Relaxed structures: InBSb2

In InBSb2, one In atom in 8 was replaced by Ge or Sn. All runs used one cell of 32 atoms, in which the atoms and the lattice relaxed.

InBSb2 (P-4m2), relaxed in r2SCAN (VASP):
{"group": "P-4m2", "cell": {"a": 4.094, "c": 6.194}, "sites": [["B", "1a", 0, 0, 0], ["In", "1c", 0.5, 0.5, 0.5], ["Sb", "2g", 0, 0.5, 0.2002]]}

Ge substituting for In in InBSb2 (P-4m2), 1 in 8, relaxed in r2SCAN (VASP):
{"group": "I-42m", "cell": {"a": 11.566, "c": 12.311}, "sites": [["B", "16j", 0.0028, 0.2488, 0.2476], ["Ge", "2a", 0, 0, 0], ["In", "2b", 0, 0, 0.5], ["In", "4c", 0, 0.5, 0], ["In", "8i", 0.2495, 0.2495, 0.0012], ["Sb", "8i", 0.1212, 0.1212, 0.8547], ["Sb", "8i", 0.1258, 0.1258, 0.3494], ["Sb", "16j", 0.1234, 0.3732, 0.6514]]}

Ge substituting for In in InBSb2 (P-4m2), 1 in 8, relaxed in PBEsol (VASP):
{"group": "I-42m", "cell": {"a": 11.448, "c": 12.299}, "sites": [["B", "16j", 0.0022, 0.2489, 0.2478], ["Ge", "2a", 0, 0, 0], ["In", "2b", 0, 0, 0.5], ["In", "4c", 0, 0.5, 0], ["In", "8i", 0.2494, 0.2494, 0.0008], ["Sb", "8i", 0.1215, 0.1215, 0.853], ["Sb", "8i", 0.1258, 0.1258, 0.3484], ["Sb", "16j", 0.1236, 0.3732, 0.6525]]}

Sn substituting for In in InBSb2 (P-4m2), 1 in 8, relaxed in r2SCAN (VASP):
{"group": "I-42m", "cell": {"a": 11.62, "c": 12.374}, "sites": [["B", "16j", 0.0022, 0.2502, 0.2499], ["In", "2b", 0, 0, 0.5], ["In", "4c", 0, 0.5, 0], ["In", "8i", 0.2491, 0.2491, 0.5016], ["Sb", "8i", 0.1253, 0.1253, 0.3497], ["Sb", "8i", 0.127, 0.127, 0.8488], ["Sb", "16j", 0.124, 0.3745, 0.6508], ["Sn", "2a", 0, 0, 0]]}

Sn substituting for In in InBSb2 (P-4m2), 1 in 8, relaxed in PBEsol (VASP):
{"group": "I-42m", "cell": {"a": 11.505, "c": 12.348}, "sites": [["B", "16j", 0.0019, 0.2502, 0.25], ["In", "2b", 0, 0, 0.5], ["In", "4c", 0, 0.5, 0], ["In", "8i", 0.2492, 0.2492, 0.5015], ["Sb", "8i", 0.1253, 0.1253, 0.3487], ["Sb", "8i", 0.1274, 0.1274, 0.8473], ["Sb", "16j", 0.1242, 0.3746, 0.6519], ["Sn", "2a", 0, 0, 0]]}
